Relaxed structures: InGaZnO4

One point defect at a time was put into InGaZnO4: N interstitial; S interstitial. The perfect cell has 28 atoms. Its lattice was held, and the atoms relaxed.

A neutral N interstitial in InGaZnO4 (R3m), 28-atom cell, spin-polarized, relaxed in r2SCAN (VASP):
29
Lattice="6.6393 0 0 3.3196 -5.7498 0 0 -3.8332 -8.602" pbc="T T T"
Zn 3.425 -9.526 -8.477
Zn 5.01 -6.69 -8.491
Zn 1.762 -6.645 -8.477
N 3.876 -3.512 -7.056
O 2.756 -4.159 -6.603
O 4.977 -6.709 -6.517
O 8.369 -6.663 -6.525
O 6.713 -3.795 -6.525
In 6.675 -5.729 -5.576
In 5.073 -2.821 -5.446
In 3.34 -5.792 -5.338
In 1.633 -2.836 -5.338
O 3.322 -7.665 -4.357
O 6.678 -7.646 -4.445
O 5.017 -4.769 -4.445
O 8.28 -4.802 -4.371
O 3.407 -5.753 -2.549
Ga 5.025 -4.753 -2.493
Ga 8.411 -4.727 -2.497
O 1.701 -2.797 -2.549
O 5.035 -2.843 -2.491
Ga 3.376 -1.896 -2.493
O 6.707 -5.71 -2.415
Ga 6.685 -1.89 -2.387
O 8.559 -4.642 -0.627
O 5.03 -4.735 -0.55
O 3.394 -1.9 -0.55
O 6.696 -1.884 -0.446
Zn 6.79 -5.663 -0.301

A neutral N interstitial in InGaZnO4 (R3m), 28-atom cell, spin-polarized, relaxed in PBEsol (Quantum ESPRESSO):
29
Lattice="6.6294 0 0 3.3147 -5.7412 0 0 -3.8275 -8.5848" pbc="T T T"
Zn 4.998 -6.683 -8.468
Zn 1.762 -6.627 -8.455
Zn 0.114 -3.773 -8.455
N 3.853 -3.517 -7.047
O 2.75 -4.153 -6.582
O 4.964 -6.703 -6.495
O 8.361 -6.642 -6.51
O 6.715 -3.791 -6.51
In 6.661 -5.723 -5.57
In 5.062 -2.819 -5.461
In 3.335 -5.787 -5.308
In 1.628 -2.83 -5.308
O 9.931 -7.663 -4.355
O 6.671 -7.633 -4.445
O 5.012 -4.759 -4.445
O 8.263 -4.798 -4.367
O 3.404 -5.748 -2.56
O 1.696 -2.79 -2.56
Ga 5.018 -4.745 -2.49
Ga 8.401 -4.718 -2.493
O 5.026 -2.839 -2.481
Ga 3.372 -1.894 -2.49
O 6.7 -5.7 -2.407
Ga 6.671 -1.89 -2.377
O 8.561 -4.626 -0.621
O 5.024 -4.729 -0.546
O 3.388 -1.896 -0.546
O 6.685 -1.882 -0.437
Zn 6.794 -5.646 -0.305

A neutral S interstitial in InGaZnO4 (R3m), 28-atom cell, relaxed in r2SCAN (VASP):
29
Lattice="6.6393 0 0 3.3196 -5.7498 0 0 -3.8332 -8.602" pbc="T T T"
Zn 5.013 -6.885 -8.495
Zn 8.343 -6.809 -8.496
Zn 6.625 -3.879 -8.545
O 6.28 -8.405 -7.103
S 3.752 -4.112 -6.982
O 4.869 -6.52 -6.56
O 6.793 -3.84 -6.607
O 8.408 -6.749 -6.532
In 6.681 -5.804 -5.672
In 1.648 -2.814 -5.479
In 5.137 -2.891 -5.414
In 3.305 -5.812 -5.253
O 6.698 -7.734 -4.496
O 1.626 -4.76 -4.485
O 5.112 -4.855 -4.44
O 0.06 -1.973 -4.392
O 3.317 -5.818 -2.666
Ga 5 -4.853 -2.575
Ga 8.331 -4.808 -2.564
O 1.661 -2.905 -2.575
O 5.055 -2.94 -2.584
Ga 3.366 -2.063 -2.579
O 6.698 -5.865 -2.52
Ga 6.669 -1.971 -2.418
O 4.926 -4.91 -0.693
O 8.367 -4.822 -0.656
O 3.356 -2.173 -0.663
Zn 6.634 -5.92 -0.504
O 6.66 -1.987 -0.488

A neutral S interstitial in InGaZnO4 (R3m), 28-atom cell, relaxed in PBEsol (Quantum ESPRESSO):
29
Lattice="6.6294 0 0 3.3147 -5.7412 0 0 -3.8275 -8.5848" pbc="T T T"
Zn 4.991 -6.851 -8.487
Zn 8.321 -6.799 -8.474
Zn 6.595 -3.87 -8.519
O 6.289 -8.427 -7.097
S 3.798 -4.144 -6.966
O 4.881 -6.518 -6.553
O 6.789 -3.841 -6.59
O 8.4 -6.746 -6.515
In 6.679 -5.797 -5.662
In 1.661 -2.82 -5.486
In 5.136 -2.888 -5.391
In 3.307 -5.813 -5.237
O 6.69 -7.721 -4.493
O 1.627 -4.755 -4.485
O 5.11 -4.855 -4.433
O 0.079 -1.978 -4.394
O 3.306 -5.812 -2.671
Ga 4.982 -4.84 -2.57
Ga 8.313 -4.8 -2.562
O 1.658 -2.901 -2.568
O 5.045 -2.925 -2.586
Ga 3.355 -2.049 -2.574
O 6.679 -5.848 -2.509
Ga 6.661 -1.966 -2.41
O 4.893 -4.881 -0.686
O 3.336 -2.151 -0.655
O 8.342 -4.813 -0.65
Zn 6.594 -5.887 -0.491
O 6.646 -1.98 -0.481
